Relaxed structures: Cu2CdSiSe4

In Cu2CdSiSe4, one Se atom in 16 (site 2 of 3) was replaced by C, O or Sn. All runs used one cell of 32 atoms, in which the atoms and the lattice relaxed.

C substituting for Se (site 2 of 3) in Cu2CdSiSe4 (Pmn21), 1 in 16, spin-polarized, relaxed in r2SCAN:
32
Lattice="0 -6.7547 -6.5676 0 6.7803 -6.5941 7.7948 0.0128 -6.5808" pbc="T T T"
Cu 6.526 1.316 -16.859
Se 5.64 1.085 -14.099
Se 3.901 -2.376 -13.767
Cu 1.933 -1.138 -13.154
Si 3.862 2.17 -13.184
Cu 5.841 -1.107 -13.124
Se 4.114 -4.829 -10.854
Se 3.681 1.939 -10.867
Se 6.006 5.726 -10.757
Se 6.021 -1.07 -10.746
Se 1.789 -1.042 -10.744
Cu 1.269 1.304 -10.278
Si 0 -2.194 -9.888
Cd 3.926 -2.379 -9.827
Cu 5.778 1.196 -9.849
Cd 3.868 4.389 -9.84
Se 0 4.739 -7.673
Se 0 -2.004 -7.618
Se 2.155 1.072 -7.518
Se 2.02 -5.657 -7.432
Se 5.775 1.11 -7.445
Se 3.894 -2.389 -7.186
Cu 5.862 -1.15 -6.573
Si 3.932 2.158 -6.604
Cd 0 2.34 -6.642
Cu 1.954 -1.12 -6.543
Cd 0 -4.288 -6.2
Se 1.774 -1.083 -4.165
C 0 -4.091 -3.979
Se 0 2.361 -3.975
Si 0 -2.387 -3.39
Cu 2.017 1.183 -3.268

C substituting for Se (site 2 of 3) in Cu2CdSiSe4 (Pmn21), 1 in 16, spin-polarized, relaxed in PBEsol:
32
Lattice="0 -6.7153 -6.5117 0 6.7191 -6.5158 7.726 0.0019 -6.5137" pbc="T T T"
Cu 6.442 1.278 -16.606
Se 5.609 1.046 -14.008
Se 3.866 -2.349 -13.648
Si 3.836 2.14 -13.056
Cu 1.926 -1.141 -13.014
Cu 5.798 -1.111 -13.013
Se 4.071 -4.829 -10.734
Se 5.957 -1.056 -10.655
Se 3.655 1.888 -10.736
Se 1.787 -1.031 -10.637
Se 5.939 5.686 -10.639
C 0 2.632 -10.43
Cu 1.284 1.276 -10.092
Cd 3.891 -2.391 -9.755
Si 0 -2.204 -9.795
Cd 3.835 4.326 -9.757
Cu 5.732 1.171 -9.748
Se 0 4.715 -7.562
Se 0 -2.036 -7.514
Se 2.117 1.044 -7.494
Se 1.987 -5.634 -7.373
Se 5.739 1.083 -7.375
Se 3.86 -2.351 -7.134
Cd 0 2.317 -6.584
Cu 1.928 -1.113 -6.499
Cu 5.8 -1.143 -6.5
Si 3.89 2.138 -6.542
Cd 0 -4.309 -6.099
Se 1.769 -1.058 -4.141
Se 0 2.307 -3.945
Si 0 -2.375 -3.359
Cu 1.994 1.169 -3.234

O substituting for Se (site 2 of 3) in Cu2CdSiSe4 (Pmn21), 1 in 16, relaxed in r2SCAN:
32
Lattice="0 -6.8352 -6.4884 0 6.9011 -6.5566 7.9801 0.033 -6.5225" pbc="T T T"
Cu 5.579 0.909 -16.222
Se 5.784 1.111 -13.915
Se 4 -2.384 -13.691
Cu 1.988 -1.16 -13.174
Si 3.962 2.266 -13.099
Cu 5.956 -1.146 -13.021
Se 3.961 -4.727 -10.759
Se 1.791 -1.107 -10.751
Se 4.019 2.142 -10.794
Se 6.189 5.761 -10.785
Se 6.172 -0.957 -10.651
Cd 3.948 4.607 -9.856
Cd 4.032 -2.261 -9.822
Si 0 -2.2 -9.791
Cu 2.401 0.876 -9.699
Cu 6.025 1.293 -9.72
Se 0 4.806 -7.712
Se 0 -1.994 -7.509
Se 2.196 1.078 -7.393
Se 2.074 -5.715 -7.286
Se 5.906 1.153 -7.32
Se 3.98 -2.417 -7.169
Cu 5.992 -1.193 -6.652
Si 4.018 2.233 -6.577
Cd 0 2.436 -6.628
Cu 2.024 -1.179 -6.498
Cd 0 -4.354 -6.164
O 0 -3.746 -4.091
Se 1.808 -0.99 -4.128
Se 0 2.439 -3.959
Si 0 -2.285 -3.476
Cu 1.955 1.26 -3.197

O substituting for Se (site 2 of 3) in Cu2CdSiSe4 (Pmn21), 1 in 16, relaxed in PBEsol:
32
Lattice="0 -6.7819 -6.4402 0 6.8507 -6.5115 7.928 0.0344 -6.4759" pbc="T T T"
Cu 5.534 0.895 -16.104
Se 5.765 1.09 -13.818
Se 3.98 -2.336 -13.595
Cu 1.982 -1.151 -13.089
Si 3.94 2.255 -13.009
Cu 5.918 -1.131 -12.92
Se 3.93 -4.687 -10.66
Se 1.787 -1.091 -10.694
Se 3.998 2.129 -10.695
Se 6.141 5.725 -10.73
Se 6.122 -0.932 -10.574
Cd 4 -2.234 -9.751
Cd 3.928 4.582 -9.787
Si 0 -2.188 -9.719
Cu 2.394 0.861 -9.628
Cu 5.981 1.291 -9.649
Se 0 4.786 -7.641
Se 0 -1.963 -7.43
Se 2.163 1.056 -7.342
Se 5.88 1.131 -7.275
Se 2.048 -5.686 -7.239
Se 3.948 -2.371 -7.12
Cu 5.946 -1.185 -6.613
Cd 0 2.428 -6.579
Si 3.988 2.22 -6.533
Cu 2.01 -1.166 -6.444
Cd 0 -4.317 -6.137
O 0 -3.748 -4.063
Se 1.806 -0.966 -4.098
Se 0 2.391 -3.932
Si 0 -2.276 -3.455
Cu 1.947 1.257 -3.173

O substituting for Se (site 2 of 3) in Cu2CdSiSe4 (Pmn21), 1 in 16, relaxed in HSE06:
32
Lattice="0 -6.9037 -6.5069 0 6.9797 -6.5852 8.002 0.038 -6.5461" pbc="T T T"
Cu 5.614 0.935 -16.276
Se 5.79 1.149 -13.94
Se 4.003 -2.439 -13.747
Cu 1.98 -1.166 -13.213
Cu 5.958 -1.154 -13.066
Si 3.97 2.301 -13.144
Se 3.984 -4.763 -10.81
Se 1.802 -1.139 -10.758
Se 4.018 2.178 -10.849
Se 6.2 5.802 -10.797
Se 6.184 -0.967 -10.67
Cd 4.057 -2.312 -9.859
Cd 3.945 4.63 -9.898
Si 0 -2.218 -9.829
Cu 6.045 1.322 -9.758
Cu 2.388 0.897 -9.73
Se 0 4.835 -7.769
Se 0 -2.008 -7.557
Se 2.211 1.111 -7.394
Se 2.083 -5.752 -7.285
Se 5.919 1.19 -7.324
Se 3.999 -2.477 -7.201
Cu 6.022 -1.204 -6.667
Cd 0 2.476 -6.663
Si 4.032 2.263 -6.598
Cu 2.044 -1.192 -6.52
Cd 0 -4.358 -6.218
O 0 -3.73 -4.153
Se 1.818 -1.005 -4.124
Se 0 2.502 -3.99
Si 0 -2.29 -3.505
Cu 1.957 1.284 -3.212

Sn substituting for Se (site 2 of 3) in Cu2CdSiSe4 (Pmn21), 1 in 16, relaxed in r2SCAN:
32
Lattice="0 -6.9712 -6.6828 0 6.9059 -6.6152 7.8957 -0.0327 -6.649" pbc="T T T"
Cu 5.802 0.835 -16.445
Se 5.762 1.035 -14.069
Se 3.964 -2.539 -13.982
Si 3.881 2.168 -13.358
Cu 5.918 -1.287 -13.278
Cu 2.031 -1.219 -13.341
Se 4.111 -4.89 -11.057
Se 3.785 2.049 -11.023
Se 1.838 -1.225 -10.931
Se 6.086 -1.044 -10.885
Se 6.058 5.713 -10.897
Sn 0 2.173 -10.6
Cd 4.023 -2.452 -9.988
Si 0 -2.301 -10.043
Cu 5.851 1.235 -10.046
Cd 3.873 4.487 -9.954
Cu 2.094 0.867 -9.796
Se 0 -2.066 -7.771
Se 2.155 -5.889 -7.675
Se 0 4.99 -7.667
Se 5.74 1.049 -7.641
Se 2.134 1.067 -7.42
Se 3.932 -2.507 -7.333
Cd 0 -4.517 -6.68
Cu 5.865 -1.186 -6.692
Si 4.015 2.201 -6.709
Cd 0 2.553 -6.707
Cu 1.978 -1.254 -6.629
Se 1.81 -1.011 -4.236
Se 0 2.46 -4.018
Si 0 -2.206 -3.381
Cu 2.045 1.267 -3.397

Sn substituting for Se (site 2 of 3) in Cu2CdSiSe4 (Pmn21), 1 in 16, relaxed in PBEsol:
32
Lattice="0 -6.9166 -6.6359 0 6.8454 -6.562 7.8343 -0.0356 -6.599" pbc="T T T"
Cu 5.722 0.799 -16.314
Se 5.728 1.004 -13.968
Se 3.933 -2.49 -13.881
Si 3.847 2.152 -13.259
Cu 5.872 -1.281 -13.179
Cu 2.015 -1.211 -13.247
Se 4.072 -4.85 -10.956
Se 1.836 -1.209 -10.866
Se 3.762 2.031 -10.919
Se 6.033 -1.026 -10.815
Se 5.998 5.672 -10.829
Sn 0 2.098 -10.497
Si 0 -2.291 -9.968
Cu 5.808 1.219 -9.97
Cd 3.996 -2.429 -9.913
Cd 3.838 4.452 -9.876
Cu 2.112 0.835 -9.715
Se 0 -2.048 -7.687
Se 2.114 -5.851 -7.629
Se 5.72 1.03 -7.592
Se 0 4.953 -7.595
Se 2.106 1.04 -7.369
Se 3.901 -2.454 -7.283
Si 3.987 2.188 -6.661
Cd 0 2.531 -6.662
Cd 0 -4.48 -6.616
Cu 1.962 -1.245 -6.58
Cu 5.819 -1.175 -6.648
Se 1.802 -0.99 -4.216
Se 0 2.411 -3.995
Si 0 -2.213 -3.366
Cu 2.027 1.255 -3.371

Sn substituting for Se (site 2 of 3) in Cu2CdSiSe4 (Pmn21), 1 in 16, relaxed in HSE06:
32
Lattice="0 -7.0506 -6.7165 0 6.9886 -6.6528 7.8798 -0.031 -6.6847" pbc="T T T"
Cu 5.843 0.824 -16.489
Se 3.955 -2.613 -14.072
Se 5.749 1.069 -14.096
Cu 2.028 -1.228 -13.408
Si 3.862 2.196 -13.424
Cu 5.902 -1.313 -13.339
Se 4.187 -4.92 -11.133
Se 3.693 2.1 -11.101
Se 1.832 -1.25 -10.967
Se 6.064 -1.054 -10.917
Se 6.048 5.769 -10.935
Sn 0 2.278 -10.727
Si 0 -2.331 -10.104
Cu 5.802 1.276 -10.119
Cd 4.009 -2.494 -10.045
Cd 3.871 4.526 -10.013
Cu 2.037 0.855 -9.804
Se 0 -2.112 -7.838
Se 2.16 -5.95 -7.716
Se 5.72 1.069 -7.684
Se 0 5.026 -7.73
Se 3.925 -2.582 -7.388
Se 2.131 1.1 -7.411
Cd 0 -4.57 -6.787
Cu 1.978 -1.282 -6.655
Cu 5.852 -1.197 -6.723
Si 4.017 2.227 -6.739
Cd 0 2.6 -6.744
Se 1.816 -1.023 -4.232
Se 0 2.524 -4.052
Si 0 -2.196 -3.398
Cu 2.077 1.307 -3.434
